Relaxed structures: Rb2LiNF6

In Rb2LiNF6, every N atom was replaced by P, As, Sb or Bi. Each began in the structure of Rb2LiNF6, and the atoms and the lattice relaxed within its symmetry.

Rb2LiNF6 (Fm-3m), unstable to distortion according to a learned potential, relaxed in rVV10 (Quantum ESPRESSO):
{"group": "Fm-3m", "cell": {"a": 8.07}, "sites": [["F", "24e", 0, 0, 0.2326], ["Li", "4b", 0, 0, 0.5], ["N", "4a", 0, 0, 0], ["Rb", "8c", 0.25, 0.25, 0.25]]}

Rb2LiPF6 (Fm-3m), unstable to distortion according to a learned potential, relaxed in PBEsol (our DFT code):
{"group": "Fm-3m", "cell": {"a": 8.256}, "sites": [["F", "24e", 0, 0, 0.2411], ["Li", "4b", 0, 0, 0.5], ["P", "4a", 0, 0, 0], ["Rb", "8c", 0.25, 0.25, 0.25]]}

Rb2LiPF6 (Fm-3m), unstable to distortion according to a learned potential, relaxed in r2SCAN (our DFT code):
{"group": "Fm-3m", "cell": {"a": 8.263}, "sites": [["F", "24e", 0, 0, 0.2419], ["Li", "4b", 0, 0, 0.5], ["P", "4a", 0, 0, 0], ["Rb", "8c", 0.25, 0.25, 0.25]]}

Rb2LiPF6 (Fm-3m), unstable to distortion according to a learned potential, relaxed in rVV10 (Quantum ESPRESSO):
{"group": "Fm-3m", "cell": {"a": 8.298}, "sites": [["F", "24e", 0, 0, 0.2436], ["Li", "4b", 0, 0, 0.5], ["P", "4a", 0, 0, 0], ["Rb", "8c", 0.25, 0.25, 0.25]]}

Rb2LiAsF6 (Fm-3m), unstable to distortion according to a learned potential, relaxed in HSE06 (our DFT code):
{"group": "Fm-3m", "cell": {"a": 8.435}, "sites": [["As", "4a", 0, 0, 0], ["F", "24e", 0, 0, 0.2444], ["Li", "4b", 0, 0, 0.5], ["Rb", "8c", 0.25, 0.25, 0.25]]}

Rb2LiAsF6 (Fm-3m), unstable to distortion according to a learned potential, relaxed in PBEsol (our DFT code):
{"group": "Fm-3m", "cell": {"a": 8.356}, "sites": [["As", "4a", 0, 0, 0], ["F", "24e", 0, 0, 0.2469], ["Li", "4b", 0, 0, 0.5], ["Rb", "8c", 0.25, 0.25, 0.25]]}

Rb2LiAsF6 (Fm-3m), unstable to distortion according to a learned potential, relaxed in rVV10 (Quantum ESPRESSO):
{"group": "Fm-3m", "cell": {"a": 8.399}, "sites": [["As", "4a", 0, 0, 0], ["F", "24e", 0, 0, 0.2495], ["Li", "4b", 0, 0, 0.5], ["Rb", "8c", 0.25, 0.25, 0.25]]}

Rb2LiSbF6 (Fm-3m), unstable to distortion according to a learned potential, relaxed in HSE06 (our DFT code):
{"group": "Fm-3m", "cell": {"a": 8.663}, "sites": [["F", "24e", 0, 0, 0.2537], ["Li", "4b", 0, 0, 0.5], ["Rb", "8c", 0.25, 0.25, 0.25], ["Sb", "4a", 0, 0, 0]]}

Rb2LiSbF6 (Fm-3m), unstable to distortion according to a learned potential, relaxed in PBEsol (our DFT code):
{"group": "Fm-3m", "cell": {"a": 8.581}, "sites": [["F", "24e", 0, 0, 0.2559], ["Li", "4b", 0, 0, 0.5], ["Rb", "8c", 0.25, 0.25, 0.25], ["Sb", "4a", 0, 0, 0]]}

Rb2LiSbF6 (Fm-3m), unstable to distortion according to a learned potential, relaxed in r2SCAN (our DFT code):
{"group": "Fm-3m", "cell": {"a": 8.576}, "sites": [["F", "24e", 0, 0, 0.2565], ["Li", "4b", 0, 0, 0.5], ["Rb", "8c", 0.25, 0.25, 0.25], ["Sb", "4a", 0, 0, 0]]}

Rb2LiSbF6 (Fm-3m), unstable to distortion according to a learned potential, relaxed in rVV10 (Quantum ESPRESSO):
{"group": "Fm-3m", "cell": {"a": 8.613}, "sites": [["F", "24e", 0, 0, 0.2584], ["Li", "4b", 0, 0, 0.5], ["Rb", "8c", 0.25, 0.25, 0.25], ["Sb", "4a", 0, 0, 0]]}

Rb2LiBiF6 (Fm-3m), relaxed in HSE06 (our DFT code):
{"group": "Fm-3m", "cell": {"a": 8.754}, "sites": [["Bi", "4a", 0, 0, 0], ["F", "24e", 0, 0, 0.2576], ["Li", "4b", 0, 0, 0.5], ["Rb", "8c", 0.25, 0.25, 0.25]]}

Rb2LiBiF6 (Fm-3m), relaxed in PBEsol (our DFT code):
{"group": "Fm-3m", "cell": {"a": 8.672}, "sites": [["Bi", "4a", 0, 0, 0], ["F", "24e", 0, 0, 0.2598], ["Li", "4b", 0, 0, 0.5], ["Rb", "8c", 0.25, 0.25, 0.25]]}

Rb2LiBiF6 (Fm-3m), relaxed in r2SCAN (our DFT code):
{"group": "Fm-3m", "cell": {"a": 8.665}, "sites": [["Bi", "4a", 0, 0, 0], ["F", "24e", 0, 0, 0.2603], ["Li", "4b", 0, 0, 0.5], ["Rb", "8c", 0.25, 0.25, 0.25]]}

Rb2LiBiF6 (Fm-3m), relaxed in rVV10 (Quantum ESPRESSO):
{"group": "Fm-3m", "cell": {"a": 8.696}, "sites": [["Bi", "4a", 0, 0, 0], ["F", "24e", 0, 0, 0.262], ["Li", "4b", 0, 0, 0.5], ["Rb", "8c", 0.25, 0.25, 0.25]]}
